Relaxed structures: MoW2N3

In MoW2N3, one N atom in 12 was replaced by C, P or Cl. All runs used one cell of 24 atoms, in which the atoms and the lattice relaxed.

C substituting for N in MoW2N3 (R32), 1 in 12, relaxed in r2SCAN:
24
Lattice="2.8672 4.9662 2.8602 -5.7335 0.0024 2.8551 2.8688 -4.9641 2.8551" pbc="T T T"
Mo -0.005 0.004 1.428
N 1.435 -4.114 2.843
N 0.012 -1.669 2.861
N 2.843 -1.675 2.856
N -2.861 -1.62 2.856
N -4.281 0.828 2.851
N -1.452 0.818 2.869
N 1.42 0.852 2.855
N 0.024 3.298 2.859
N 2.84 3.311 2.862
Mo -1.417 -2.489 4.284
W 1.437 -2.485 4.295
W 4.293 -2.486 4.276
W -2.861 0.015 4.298
W -0.01 0.001 4.291
Mo 2.883 -0.001 4.268
Mo -1.423 2.473 4.304
W 1.434 2.495 4.296
N 0.011 -1.642 5.72
C -1.421 0.824 5.714
N 1.431 0.817 5.708
W -0.003 0.015 7.136
W 2.874 0.004 7.133
W -1.44 2.476 7.129

C substituting for N in MoW2N3 (R32), 1 in 12, relaxed in PBE:
24
Lattice="2.8797 4.9877 2.8728 -5.7583 0.0024 2.8676 2.8812 -4.9856 2.8676" pbc="T T T"
Mo -0.003 0.003 1.435
N 1.441 -4.133 2.855
N 0.01 -1.677 2.874
N 2.858 -1.681 2.87
N -2.873 -1.631 2.867
N -4.3 0.833 2.863
N -1.457 0.822 2.882
N 1.428 0.856 2.867
N 0.024 3.312 2.871
N 2.854 3.324 2.875
Mo -1.424 -2.499 4.302
W 1.443 -2.494 4.314
W 4.313 -2.496 4.296
W -2.874 0.013 4.316
W -0.009 0 4.309
Mo 2.894 0.001 4.287
Mo -1.431 2.485 4.322
W 1.44 2.504 4.314
N 0.009 -1.649 5.744
C -1.428 0.828 5.739
N 1.436 0.823 5.733
W -0.001 0.013 7.169
W 2.885 0.004 7.163
W -1.445 2.489 7.162

P substituting for N in MoW2N3 (R32), 1 in 12, relaxed in r2SCAN:
24
Lattice="2.9096 5.0396 2.9231 -5.7923 0.0072 2.8841 2.9024 -5.0127 2.8841" pbc="T T T"
Mo -0.001 0.008 1.449
W 1.446 -2.39 1.515
N -1.467 0.803 2.801
N 1.431 0.885 2.843
N -0.018 -1.705 2.903
N 0.079 3.322 2.91
N 1.481 -4.133 2.98
N 2.885 -1.699 2.952
N 2.865 3.369 2.977
Mo -1.475 -2.478 4.333
W -2.993 -0.038 4.266
W 0.092 -0.047 4.277
Mo -1.409 2.672 4.304
W 1.471 -2.517 4.372
Mo 2.8 -0.078 4.401
W 1.456 2.515 4.369
N -1.416 -4.127 5.762
N 0.02 -1.651 5.789
P -1.452 0.869 5.794
N 1.466 0.854 5.799
N 0.038 3.409 5.752
W -1.424 -2.472 7.219
W 2.941 0.03 7.217
W 0.113 -0.011 7.311

P substituting for N in MoW2N3 (R32), 1 in 12, relaxed in PBE:
24
Lattice="2.9254 5.0669 2.9407 -5.8175 0.0078 2.8944 2.9155 -5.0343 2.8944" pbc="T T T"
W 1.45 -2.402 1.523
Mo -0.002 0.01 1.455
N -1.473 0.805 2.812
N -0.017 -1.713 2.92
N 1.437 0.889 2.85
N 0.078 3.342 2.925
N 1.49 -4.148 2.992
N 2.9 -1.704 2.963
N 2.882 3.392 3
Mo -1.477 -2.489 4.349
W -3.004 -0.033 4.282
W 0.093 -0.046 4.294
Mo -1.411 2.691 4.33
W 1.477 -2.527 4.392
Mo 2.812 -0.077 4.415
W 1.465 2.527 4.391
N -1.419 -4.142 5.778
N 0.024 -1.652 5.822
P -1.457 0.877 5.82
N 1.474 0.859 5.817
N 0.041 3.429 5.782
W -1.425 -2.479 7.248
W 2.958 0.038 7.248
W 0.118 -0.004 7.345

Cl substituting for N in MoW2N3 (R32), 1 in 12, relaxed in r2SCAN:
24
Lattice="2.8815 4.9909 2.9309 -5.7816 -0.0036 2.9547 2.8877 -5.0088 2.9547" pbc="T T T"
Mo 0.003 -0.007 1.473
W 1.458 -2.338 1.582
N -1.46 0.803 2.831
N 1.473 0.864 2.82
N 0.081 3.276 2.939
N -0.01 -1.704 2.952
N 1.458 -4.153 3.071
N 2.871 -1.69 3.072
N 2.865 3.276 3.057
W -3.032 -0.105 4.319
W 0.161 -0.064 4.304
Mo -1.479 2.7 4.306
Mo -1.567 -2.441 4.428
W 1.444 2.386 4.422
W 1.446 -2.523 4.454
Mo 2.687 -0.094 4.526
N -0.037 -1.642 5.788
N -0.006 3.339 5.761
N -1.428 -4.159 5.904
Cl -1.445 0.815 5.894
N 1.387 0.825 5.999
W 2.892 -0.019 7.333
W -1.361 -2.472 7.365
W 0.12 -0.136 7.483

Cl substituting for N in MoW2N3 (R32), 1 in 12, relaxed in PBE:
24
Lattice="2.9006 5.0239 2.9459 -5.8065 -0.0029 2.9555 2.9007 -5.03 2.9555" pbc="T T T"
Mo 0.006 -0.006 1.476
W 1.456 -2.354 1.584
N -1.467 0.809 2.841
N 1.477 0.873 2.834
N 0.085 3.298 2.949
N -0.012 -1.711 2.965
N 1.465 -4.167 3.067
N 2.888 -1.685 3.059
N 2.881 3.306 3.064
W -3.042 -0.09 4.324
W 0.152 -0.062 4.31
Mo -1.466 2.708 4.314
Mo -1.551 -2.462 4.432
W 1.454 2.419 4.438
W 1.456 -2.524 4.459
Mo 2.721 -0.094 4.539
N -0.027 -1.641 5.819
N -0.004 3.359 5.794
N -1.432 -4.17 5.898
Cl -1.451 0.83 5.905
N 1.401 0.832 5.99
W -1.375 -2.481 7.371
W 2.907 -0.01 7.35
W 0.123 -0.112 7.499
